Computed properties of In2BiTe3 (P-3m1)

The starting structure is that of InTe (Fm-3m), with 1/3 of the In replaced by Bi in one ordered arrangement.

Method
PBEsol: plane-wave DFT (GPAW), gave the structure
MACE-MPA-0: machine-learned potential, relaxed for itself

Computing times, on virtual CPUs of a shared server
Method | k-points | One run
PBEsol (GPAW) | 9×9×3 | 1.9 min on 2 CPUs
MACE-MPA-0 | n/a | under 1 s on 1 CPU
One run is the wall time to compute the 6-atom cell from scratch, at fixed geometry with those k-points, plus any analysis of its bands, orbitals and charges, which differs between methods.

The density of states is a broadened average over interpolated bands, and can be 20% or more from the value at the Fermi level itself. PBEsol: This metal's shear constants change too much with the k-mesh or smearing to give.

Structure
data_In2BiTe3
_symmetry_space_group_name_H-M 'P-3m1'
_symmetry_Int_Tables_number 164
_cell_length_a 4.414
_cell_length_b 4.414
_cell_length_c 10.93
_cell_angle_alpha 90
_cell_angle_beta 90
_cell_angle_gamma 120
loop_
_atom_site_label
_atom_site_fract_x
_atom_site_fract_y
_atom_site_fract_z
In1 0.6667 0.3333 0.3411
Te1 0.3333 0.6667 0.1699
Te2 0 0 0.5
Bi1 0 0 0

Properties
Property | PBEsol | MACE-MPA-0
Formation energy (eV/atom) | −0.241 | −0.288
Volume per atom (Å³) | 30.73 | 33.67
Bulk modulus (GPa) | 43 | 33
Density of states at E_F (states/eV per atom) | 0.42 | n/a
Highest phonon at Γ (cm⁻¹) | 112 | 101

It has no band gap in PBEsol, and the states at the Fermi level are mainly Te p and In s. With 12×12×4 k-points in place of 9×9×3, PBEsol gives a density of states at E_F of 0.46 states/eV per atom.

Stability
At 0 K, PBEsol finds no imaginary vibration at the zone centre.